Orthorhombic FePbGe from first principles

This crystal was derived from FeSn2 (I4/mcm) by replacing 50% of the Sn by Pb in an ordered pattern, then replacing Sn by Ge.

The geometry is from PBEsol (VASP, 500 eV cutoff) under symmetry constraints. Single-point runs followed with r2SCAN (VASP). Values from the machine-learned potential MACE-MPA-0 follow a separate relaxation.

Computing times, on virtual CPUs of a shared Intel Xeon server
Method | k-points | One run
PBEsol (VASP) | 8×8×8 | not given
r2SCAN (VASP) | 8×8×8 | not given
MACE-MPA-0 | n/a | under 1 s on 1 CPU
PBEsol+DMFT (w2dynamics) | 8×8×8 | 6.2 min on 8 CPUs
One run is the wall time to compute the 6-atom cell from scratch, at fixed geometry with those k-points, plus any analysis of its bands, orbitals and charges, which differs between methods. DMFT's k-points and times are for primitive cells, which can have fewer atoms, and one run covers its bands and all the iterations of its loop.

The density of states is a broadened average over interpolated bands, and can be 20% or more from the value at the Fermi level itself. Bulk FePbGe was computed with parallel spins. At its relaxed geometry under PBEsol, the lower of two antiparallel starts ends within 15 meV per magnetic atom, so the true order is left open.

data_FePbGe
_symmetry_space_group_name_H-M 'Ima2'
_symmetry_Int_Tables_number 46
_cell_length_a 5.177
_cell_length_b 6.387
_cell_length_c 6.307
_cell_angle_alpha 90
_cell_angle_beta 90
_cell_angle_gamma 90
loop_
_atom_site_label
_atom_site_fract_x
_atom_site_fract_y
_atom_site_fract_z
Fe1 0 0 0.2342
Pb1 0.25 0.3478 0.0957
Ge1 0.25 0.6681 0.4201

Property | PBEsol | MACE-MPA-0 | r2SCAN
Formation energy (eV/atom) | 0.195 | 0.272 | n/a
Spin moment per atom (μB) | 0.55 | n/a | 0.70
Volume per atom (Å³) | 17.38 | 18.65 | n/a
Bulk modulus (GPa) | n/a | 70 | n/a
Density of states at E_F (states/eV per atom) | 0.65 | n/a | 0.48

It has no band gap in PBEsol, and the states at the Fermi level are mainly Fe d. Dynamical mean-field theory (PBEsol+DMFT in w2dynamics; U = 6.6 eV and J = 0.82 eV on Fe d) describes the paramagnet at 600 K. Such results depend on U and J. The paramagnet is a metal whose quasiparticles are damped, so its mass enhancement is rough. It has a mass enhancement of 3.6 and unscreened d moments of up to 1.4 μB.

At 0 K, MACE-MPA-0 finds it unstable, with imaginary vibration in a supercell of 48 atoms (down to 39i cm⁻¹). In PBEsol it is unstable against its elements.